Relaxed structures: W2MoO9

In W2MoO9, every Mo atom was replaced by S or Cr. Each began in the structure of W2MoO9, and the atoms and the lattice relaxed within its symmetry.

W2SO9 (Cmmm), unstable to distortion according to a learned potential, relaxed in PBE (VASP):
{"group": "Cmmm", "cell": {"a": 7.288, "b": 11.712, "c": 3.769}, "sites": [["O", "2c", 0, 0.5, 0.5], ["O", "4f", 0.25, 0.25, 0.5], ["O", "4i", 0, 0.1989, 0], ["O", "8p", 0.1602, 0.4043, 0], ["S", "2b", 0, 0.5, 0], ["W", "4e", 0.25, 0.25, 0]]}

W2CrO9 (Cmmm), unstable to distortion according to a learned potential, relaxed in PBE (VASP):
{"group": "Cmmm", "cell": {"a": 7.435, "b": 12.454, "c": 3.79}, "sites": [["Cr", "2b", 0, 0.5, 0], ["O", "2c", 0, 0.5, 0.5], ["O", "4f", 0.25, 0.25, 0.5], ["O", "4i", 0, 0.2097, 0], ["O", "8p", 0.1701, 0.3957, 0], ["W", "4e", 0.25, 0.25, 0]]}

W2CrO9 (Cmmm), held on the lattice of W2MoO9, relaxed in PBE (VASP) (doubtful):
{"group": "Cmmm", "cell": {"a": 7.46, "b": 12.891, "c": 3.829}, "sites": [["Cr", "2b", 0, 0.5, 0], ["O", "2c", 0, 0.5, 0.5], ["O", "4f", 0.25, 0.25, 0.5], ["O", "4i", 0, 0.2126, 0], ["O", "8p", 0.169, 0.3936, 0], ["W", "4e", 0.25, 0.25, 0]]}
